Magnetic moments of MgFe12Cd12Al4 (I-43m)

The starting structure is that of Mg13Al16 (I-43m), with the Al on one of its sites replaced by Fe, and the Mg on one of its sites replaced by Cd.

Method
VASP relaxed the atoms and the lattice in PBE, with PBE PAW potentials (Mg, Al, Fe_pv, Cd), a 520 eV cutoff, Gaussian smearing of 0.1 eV and 4×4×4 k-points along the computed cell's own vectors. The spins are collinear and spin–orbit coupling is left out, so no moment has an orbital part. An atom's moment is the part within a sphere round it, so the atoms' moments needn't add up to the cell's. In a test, such moments on V to Ni lay typically 0.2 to 0.4 μB from measured ordered moments. In a test, a search of spin orders like the one below ended with antiparallel spins for three in four known antiferromagnets, and with parallel ones for seven in eight ferromagnets.

Computing times, on virtual CPUs of a shared server
Method | k-points | Work | Runs | Total CPU time
PBE (VASP) | 4×4×4 | 1 cell of 29 atoms, relaxed | 4 | 33 h
A total includes any relaxation, mostly from another method's geometry, and further runs for band edges, spin states, other properties or references, whose cells and meshes can differ.

The PBE formation energy is against the pure elements, each relaxed by the same method, and has no fitted corrections. In a test on known compounds, such values lay typically 0.05 eV per atom from measured enthalpies, and over 0.18 in one case of ten.

Results
Net spin moment of the 29-atom cell: PBE gives 27.43 μB
Formation energy: PBE gives 0.177 eV/atom
Volume: PBE gives 16.61 Å³ per atom

In PBE the state given has parallel spins, and no gap or one of under 0.1 eV. Its spins started with sizes of 3 μB on Fe. The crystal was first relaxed from a start with parallel spins, and two other patterns of signs were then tried at that geometry. The first state is the one given. The nearest other had antiparallel spins that cancel, and lay 34 meV per atom of Fe above it. An order that wasn't tried may lie lower. The relaxation kept the symmetry of the atoms and their starting spins. Any distortions of under 0.02 Å were then averaged out.

As the formation energy is positive, the crystal is unstable against its elements in this method.

Structure
The crystal is cubic (I-43m). Its 29-atom cell in extended XYZ format, in Å:
29
Lattice="-4.9379 4.9379 4.9379 4.9379 -4.9379 4.9379 4.9379 4.9379 -4.9379" pbc="T T T"
Mg 0 0 0
Al -3.411 3.411 3.411
Al 3.411 -3.411 3.411
Al 3.411 3.411 -3.411
Al 1.527 1.527 1.527
Fe -0.847 0.847 2.547
Fe 7.329 0.847 0.847
Fe -0.847 2.547 0.847
Fe 0.847 -0.847 2.547
Fe 2.547 -0.847 0.847
Fe 0.847 7.329 0.847
Fe 0.847 0.847 7.329
Fe 2.547 0.847 -0.847
Fe 0.847 2.547 -0.847
Fe 4.091 4.091 2.391
Fe 2.391 4.091 4.091
Fe 4.091 2.391 4.091
Cd 1.402 -1.402 5.536
Cd -0.598 3.536 3.536
Cd 1.402 5.536 -1.402
Cd -1.402 1.402 5.536
Cd 5.536 1.402 -1.402
Cd 3.536 -0.598 3.536
Cd 3.536 3.536 -0.598
Cd 5.536 -1.402 1.402
Cd -1.402 5.536 1.402
Cd 1.402 1.402 4.34
Cd 4.34 1.402 1.402
Cd 1.402 4.34 1.402

Spin moments in μB, in the same order of atoms:
PBE: −0.04 −0.05 −0.05 −0.05 −0.05 2.37 2.37 2.37 2.37 2.37 2.37 2.37 2.37 2.37 2.37 2.37 2.37 −0.03 −0.03 −0.03 −0.03 −0.03 −0.03 −0.03 −0.03 −0.03 −0.03 −0.03 −0.03